Computed properties of Sc8Hf2Zr (P-1)

The starting structure is a calculated one from the Alexandria database (agm006006408).

How was it computed?
Our DFT code relaxed the cell in r2SCAN, with our DFT code's soft PAW datasets, plane waves to 500 eV, Gaussian smearing of 0.1 eV. That geometry also served for the hybrid HSE06 (our DFT code). A copy was also relaxed with PBEsol (our DFT code).

Computing times, on virtual CPUs of a shared AMD EPYC server
Method | k-points | One run
r2SCAN (our DFT code) | 7×5×4 | 2 min on 4 CPUs
r2SCAN (VASP) | 7×5×4 | not given
PBEsol (our DFT code) | 7×5×4 | 83 s on 2 CPUs
HSE06 (our DFT code) | 7×5×4 | 1.8 min on 8 CPUs
HISS (our DFT code) | 7×5×4 | 1.9 min on 8 CPUs
One run is the wall time to compute the 11-atom cell from scratch, at fixed geometry with those k-points, plus any analysis of its bands, orbitals and charges, which differs between methods.

To within 0.02 Å, the relaxed crystal has the higher symmetry C2/m. In a test of crystals so near a higher symmetry, about one in twenty had stopped over 1 meV per atom short of its minimum. HSE06 tends to make a metal's bands too wide and its moments too large, so a GGA is often nearer to measurement. The density of states is a broadened average over interpolated bands, and can be 20% or more from the value at the Fermi level itself.

Where are the atoms?
data_Sc8Hf2Zr
_symmetry_space_group_name_H-M 'P-1'
_symmetry_Int_Tables_number 2
_cell_length_a 4.56
_cell_length_b 7.228
_cell_length_c 8.638
_cell_angle_alpha 104.51
_cell_angle_beta 105.3
_cell_angle_gamma 90.01
loop_
_atom_site_label
_atom_site_fract_x
_atom_site_fract_y
_atom_site_fract_z
Sc1 0.0862 0.4525 0.1725
Sc2 0.1757 0.9031 0.3517
Sc3 0.2757 0.3619 0.5513
Sc4 0.6304 0.1729 0.2608
Zr1 0 0 0
Hf1 0.5437 0.7262 0.0872

What does the calculation predict?
Property | Method and value
Formation energy (eV/atom) | r2SCAN gives 0.057, PBEsol gives 0.039
Volume per atom (Å³) | r2SCAN gives 24.11, PBEsol gives 22.84
Bulk modulus (GPa) | PBEsol gives 66
Density of states within 0.4 eV of E_F (states/eV per atom) | r2SCAN gives 1.46, HSE06 gives 1.12, PBEsol gives 1.50
Shear modulus (GPa) | PBEsol gives 33
Debye temperature from elasticity (K) | PBEsol gives 289

It has no band gap in r2SCAN, and the states at the Fermi level are mainly Sc d. It has none in HSE06 or HISS either.

What is known of its stability?
At 0 K, PBEsol finds no imaginary vibration at the zone centre. In r2SCAN it is unstable against its elements.